Relaxed structures: ZrSc2Pt3Zn3

In ZrSc2Pt3Zn3, every Zn atom was replaced by Cd, In or Hg. Each began in the structure of ZrSc2Pt3Zn3, and the atoms and the lattice relaxed within its symmetry.

ZrSc2Pt3Zn3 (Amm2), relaxed in r2SCAN+D3(BJ):
{"group": "Amm2", "cell": {"a": 3.505, "b": 12.312, "c": 7.082}, "sites": [["Pt", "2a", 0, 0, 0.0007], ["Pt", "4e", 0.5, 0.1663, 0.4998], ["Sc", "4d", 0, 0.1984, 0.8001], ["Zn", "2b", 0.5, 0, 0.7373], ["Zn", "4e", 0.5, 0.1341, 0.1311], ["Zr", "2a", 0, 0, 0.4001]]}

ZrSc2Pt3Zn3 (Amm2), relaxed in HSE12:
{"group": "Amm2", "cell": {"a": 3.504, "b": 12.452, "c": 7.171}, "sites": [["Pt", "2a", 0, 0, 0.0008], ["Pt", "4e", 0.5, 0.1659, 0.499], ["Sc", "4d", 0, 0.1981, 0.7993], ["Zn", "2b", 0.5, 0, 0.7368], ["Zn", "4e", 0.5, 0.1341, 0.1319], ["Zr", "2a", 0, 0, 0.402]]}

ZrSc2Pt3Cd3 (Amm2), relaxed in PBEsol:
{"group": "Amm2", "cell": {"a": 3.444, "b": 12.959, "c": 7.543}, "sites": [["Cd", "2b", 0.5, 0, 0.7306], ["Cd", "4e", 0.5, 0.1398, 0.1353], ["Pt", "2a", 0, 0, 0.0038], ["Pt", "4e", 0.5, 0.1637, 0.4977], ["Sc", "4d", 0, 0.1969, 0.801], ["Zr", "2a", 0, 0, 0.3976]]}

ZrSc2Pt3Cd3 (Amm2), relaxed in r2SCAN+D3(BJ):
{"group": "Amm2", "cell": {"a": 3.484, "b": 12.954, "c": 7.528}, "sites": [["Cd", "2b", 0.5, 0, 0.7326], ["Cd", "4e", 0.5, 0.1391, 0.1342], ["Pt", "2a", 0, 0, 0.0041], ["Pt", "4e", 0.5, 0.1637, 0.4979], ["Sc", "4d", 0, 0.1976, 0.7999], ["Zr", "2a", 0, 0, 0.3994]]}

ZrSc2Pt3Cd3 (Amm2), relaxed in HSE06:
{"group": "Amm2", "cell": {"a": 3.489, "b": 12.902, "c": 7.704}, "sites": [["Cd", "2b", 0.5, 0, 0.7296], ["Cd", "4e", 0.5, 0.1367, 0.1377], ["Pt", "2a", 0, 0, 0.9969], ["Pt", "4e", 0.5, 0.1646, 0.4958], ["Sc", "4d", 0, 0.1966, 0.8003], ["Zr", "2a", 0, 0, 0.4058]]}

ZrSc2Pt3Cd3 (Amm2), relaxed in HSE12:
{"group": "Amm2", "cell": {"a": 3.475, "b": 12.777, "c": 7.803}, "sites": [["Cd", "2b", 0.5, 0, 0.7265], ["Cd", "4e", 0.5, 0.1346, 0.1406], ["Pt", "2a", 0, 0, 0.9905], ["Pt", "4e", 0.5, 0.166, 0.4945], ["Sc", "4d", 0, 0.1962, 0.8014], ["Zr", "2a", 0, 0, 0.4099]]}

ZrSc2Pt3In3 (Amm2), relaxed in PBEsol:
{"group": "Amm2", "cell": {"a": 3.434, "b": 13.101, "c": 7.571}, "sites": [["In", "2b", 0.5, 0, 0.7306], ["In", "4e", 0.5, 0.1405, 0.1345], ["Pt", "2a", 0, 0, 0.0067], ["Pt", "4e", 0.5, 0.1634, 0.4976], ["Sc", "4d", 0, 0.1968, 0.8013], ["Zr", "2a", 0, 0, 0.3957]]}

ZrSc2Pt3In3 (Amm2), relaxed in r2SCAN+D3(BJ):
{"group": "Amm2", "cell": {"a": 3.463, "b": 13.097, "c": 7.572}, "sites": [["In", "2b", 0.5, 0, 0.732], ["In", "4e", 0.5, 0.1402, 0.1338], ["Pt", "2a", 0, 0, 0.0071], ["Pt", "4e", 0.5, 0.1634, 0.4974], ["Sc", "4d", 0, 0.1972, 0.8008], ["Zr", "2a", 0, 0, 0.3969]]}

ZrSc2Pt3In3 (Amm2), relaxed in HSE06:
{"group": "Amm2", "cell": {"a": 3.465, "b": 13.16, "c": 7.619}, "sites": [["In", "2b", 0.5, 0, 0.7316], ["In", "4e", 0.5, 0.1396, 0.1341], ["Pt", "2a", 0, 0, 0.0064], ["Pt", "4e", 0.5, 0.1633, 0.4971], ["Sc", "4d", 0, 0.1974, 0.8013], ["Zr", "2a", 0, 0, 0.3969]]}

ZrSc2Pt3In3 (Amm2), relaxed in HSE12:
{"group": "Amm2", "cell": {"a": 3.456, "b": 13.154, "c": 7.617}, "sites": [["In", "2b", 0.5, 0, 0.7314], ["In", "4e", 0.5, 0.1395, 0.1341], ["Pt", "2a", 0, 0, 0.0063], ["Pt", "4e", 0.5, 0.1634, 0.4971], ["Sc", "4d", 0, 0.1974, 0.8016], ["Zr", "2a", 0, 0, 0.3967]]}

ZrSc2Pt3Hg3 (Amm2), relaxed in PBEsol:
{"group": "Amm2", "cell": {"a": 3.378, "b": 13.066, "c": 7.641}, "sites": [["Hg", "2b", 0.5, 0, 0.7241], ["Hg", "4e", 0.5, 0.1433, 0.1388], ["Pt", "2a", 0, 0, 0.0031], ["Pt", "4e", 0.5, 0.1637, 0.497], ["Sc", "4d", 0, 0.1946, 0.8038], ["Zr", "2a", 0, 0, 0.3936]]}

ZrSc2Pt3Hg3 (Amm2), relaxed in r2SCAN+D3(BJ):
{"group": "Amm2", "cell": {"a": 3.411, "b": 13.069, "c": 7.634}, "sites": [["Hg", "2b", 0.5, 0, 0.726], ["Hg", "4e", 0.5, 0.1433, 0.1377], ["Pt", "2a", 0, 0, 0.0041], ["Pt", "4e", 0.5, 0.1635, 0.497], ["Sc", "4d", 0, 0.1948, 0.8025], ["Zr", "2a", 0, 0, 0.3954]]}

ZrSc2Pt3Hg3 (Amm2), relaxed in HSE06:
{"group": "Amm2", "cell": {"a": 3.426, "b": 12.988, "c": 7.772}, "sites": [["Hg", "2b", 0.5, 0, 0.723], ["Hg", "4e", 0.5, 0.1405, 0.1416], ["Pt", "2a", 0, 0, 0.9969], ["Pt", "4e", 0.5, 0.165, 0.4954], ["Sc", "4d", 0, 0.1935, 0.8022], ["Zr", "2a", 0, 0, 0.4017]]}

ZrSc2Pt3Hg3 (Amm2), relaxed in HSE12:
{"group": "Amm2", "cell": {"a": 3.411, "b": 12.868, "c": 7.866}, "sites": [["Hg", "2b", 0.5, 0, 0.7196], ["Hg", "4e", 0.5, 0.1384, 0.145], ["Pt", "2a", 0, 0, 0.9907], ["Pt", "4e", 0.5, 0.1669, 0.4945], ["Sc", "4d", 0, 0.193, 0.8029], ["Zr", "2a", 0, 0, 0.4048]]}

ZrSc2Pt3Hg3 (Amm2), held on the lattice of ZrSc2Pt3Zn3, relaxed in r2SCAN:
{"group": "Amm2", "cell": {"a": 3.547, "b": 12.346, "c": 7.103}, "sites": [["Hg", "2b", 0.5, 0, 0.7338], ["Hg", "4e", 0.5, 0.1388, 0.1323], ["Pt", "2a", 0, 0, 0.0039], ["Pt", "4e", 0.5, 0.1644, 0.4991], ["Sc", "4d", 0, 0.198, 0.8004], ["Zr", "2a", 0, 0, 0.3986]]}

ZrSc2Pt3Hg3 (Amm2), held on the lattice of ZrSc2Pt3Zn3, relaxed in PBEsol:
{"group": "Amm2", "cell": {"a": 3.469, "b": 12.332, "c": 7.109}, "sites": [["Hg", "2b", 0.5, 0, 0.7305], ["Hg", "4e", 0.5, 0.1393, 0.1344], ["Pt", "2a", 0, 0, 0.0025], ["Pt", "4e", 0.5, 0.165, 0.4992], ["Sc", "4d", 0, 0.1969, 0.8018], ["Zr", "2a", 0, 0, 0.3961]]}

ZrSc2Pt3Hg3 (Amm2), held on the lattice of ZrSc2Pt3Zn3, relaxed in r2SCAN+D3(BJ):
{"group": "Amm2", "cell": {"a": 3.506, "b": 12.31, "c": 7.082}, "sites": [["Hg", "2b", 0.5, 0, 0.7323], ["Hg", "4e", 0.5, 0.139, 0.1332], ["Pt", "2a", 0, 0, 0.0031], ["Pt", "4e", 0.5, 0.1648, 0.4993], ["Sc", "4d", 0, 0.1976, 0.801], ["Zr", "2a", 0, 0, 0.3976]]}

ZrSc2Pt3Hg3 (Amm2), held on the lattice of ZrSc2Pt3Zn3, relaxed in HSE06:
{"group": "Amm2", "cell": {"a": 3.516, "b": 12.437, "c": 7.168}, "sites": [["Hg", "2b", 0.5, 0, 0.7315], ["Hg", "4e", 0.5, 0.1386, 0.134], ["Pt", "2a", 0, 0, 0.0026], ["Pt", "4e", 0.5, 0.165, 0.499], ["Sc", "4d", 0, 0.1972, 0.8005], ["Zr", "2a", 0, 0, 0.3987]]}

ZrSc2Pt3Hg3 (Amm2), held on the lattice of ZrSc2Pt3Zn3, relaxed in HSE12:
{"group": "Amm2", "cell": {"a": 3.503, "b": 12.455, "c": 7.173}, "sites": [["Hg", "2b", 0.5, 0, 0.7307], ["Hg", "4e", 0.5, 0.1385, 0.1345], ["Pt", "2a", 0, 0, 0.0021], ["Pt", "4e", 0.5, 0.1653, 0.4991], ["Sc", "4d", 0, 0.1972, 0.8004], ["Zr", "2a", 0, 0, 0.3991]]}
